Crystal record: ScNbN2I2 (P-6m2)

The starting structure is that of WSe2 (P6_3/mmc), with W replaced by equal parts of Sc and Nb and Se replaced by equal parts of N and I in one ordered arrangement.

How was it computed?
PBE+D3(BJ): plane-wave DFT (VASP), gave the structure

Computing times, on virtual CPUs of a shared server
Method | k-points | One run
PBE+D3(BJ) (VASP) | 11×11×3 | 74 s on 1 CPU
r2SCAN (VASP) | 11×11×3 | 4.7 min on 1 CPU
One run is the wall time to compute the 6-atom cell from scratch, at fixed geometry with those k-points, plus any analysis of its bands, orbitals and charges, which differs between methods.

A machine-learned potential finds that this structure, once disturbed, distorts and gains at least 8 meV per atom. The density of states is a broadened average over interpolated bands, and can be 20% or more from the value at the Fermi level itself. The formation energy's elemental references include the I2 molecule. The k-mesh alone can make changes of about 3% in the density of states, so its trend here is hardly resolved.

Where are the atoms?
data_ScNbN2I2
_symmetry_space_group_name_H-M 'P-6m2'
_symmetry_Int_Tables_number 187
_cell_length_a 3.546
_cell_length_b 3.546
_cell_length_c 10.683
_cell_angle_alpha 90
_cell_angle_beta 90
_cell_angle_gamma 120
loop_
_atom_site_label
_atom_site_fract_x
_atom_site_fract_y
_atom_site_fract_z
N1 0.3333 0.6667 0.4311
Sc1 0.3333 0.6667 0
Nb1 0.6667 0.3333 0.5
I1 0.6667 0.3333 0.1856

What does the calculation predict?
Formation energy (eV/atom): PBE+D3(BJ) gives −0.600
Volume per atom (Å³): PBE+D3(BJ) gives 19.38
Density of states at E_F (states/eV per atom): PBE+D3(BJ) gives 0.61

It has no band gap in PBE+D3(BJ), and the states at the Fermi level are mainly Sc d and Nb d.